Orthorhombic Be2ZnBr6 from first principles

Be2ZnBr6 was built from BeF2 (P6222) by replacing 33.3% of the Be by Zn in an ordered pattern, then replacing F by Br.

r2SCAN: meta-GGA DFT (VASP), gave the structure
HSE06@PBE: hybrid DFT (GPAW), at the r2SCAN geometry
PBEsol: plane-wave DFT (Quantum ESPRESSO), relaxed for itself
SevenNet-l3i5: machine-learned potential, relaxed for itself

Computing times, on virtual CPUs of a shared server
Method | k-points | One run
r2SCAN (VASP) | 5×5×4 | not given
r2SCAN (GPAW) | 5×5×4 | 25 min on 8 CPUs
PBEsol (Quantum ESPRESSO) | 5×5×4 | not given
GLLB-SC (GPAW) | 5×5×4 | 9.9 min on 2 CPUs
HSE06@PBE (GPAW) | 3×3×2 | 3.6 min on 4 CPUs
SevenNet-l3i5 | n/a | under 1 s on 1 CPU
One run is the wall time to compute the 9-atom cell from scratch, at fixed geometry with those k-points, plus any analysis of its bands, orbitals and charges, which differs between methods.

A machine-learned potential finds that this structure, once disturbed, distorts and gains at least 74 meV per atom. The formation energy's elemental references include the Br2 molecule.

The crystal is orthorhombic (C222). Its primitive cell in extended XYZ format, in Å:
9
Lattice="-3.4587 -5.7456 0 6.9175 0 0 0 0 7.7329" pbc="T T T"
Zn 3.459 0 5.155
Be -1.729 -2.873 0.035
Be 1.729 -2.873 2.542
Br 1.664 -4.694 3.747
Br 5.123 -1.052 6.563
Br -1.664 -4.694 6.563
Br 0 -2.304 1.289
Br 3.459 -3.441 1.289
Br 1.794 -1.052 3.747

Be has 4 Br at 2.18 to 2.21 Å; Zn has 4 Br at 2.42 Å.

At 0 K, SevenNet-l3i5 finds it unstable, with imaginary vibration at the zone centre (down to 39i cm⁻¹).

Band gap (eV): r2SCAN gives 4.26, HSE06@PBE gives 4.87, PBEsol gives 3.63
Formation energy (eV/atom): r2SCAN gives −1.094, PBEsol gives −0.979, SevenNet-l3i5 gives −0.980
Volume per atom (Å³): r2SCAN gives 34.15, PBEsol gives 33.27, SevenNet-l3i5 gives 35.58
Harmonic-mean electron mass (m_e): r2SCAN gives 0.471

In r2SCAN the gap is direct; the valence edge is mainly Br p.